Relaxed structures: MgIn2SiO6

In MgIn2SiO6, every Mg atom was replaced by Zn, Cd or Sn. Each began in the structure of MgIn2SiO6, and the atoms and the lattice relaxed within its symmetry.

CdIn2SiO6 (I4/m), held on the lattice of MgIn2SiO6, relaxed in LDA:
{"group": "I4/m", "cell": {"a": 5.221, "c": 7.143}, "sites": [["Cd", "2a", 0, 0, 0], ["In", "4d", 0, 0.5, 0.25], ["O", "4e", 0, 0, 0.2715], ["O", "8h", 0.1295, 0.6904, 0.5], ["Si", "2b", 0, 0, 0.5]]}
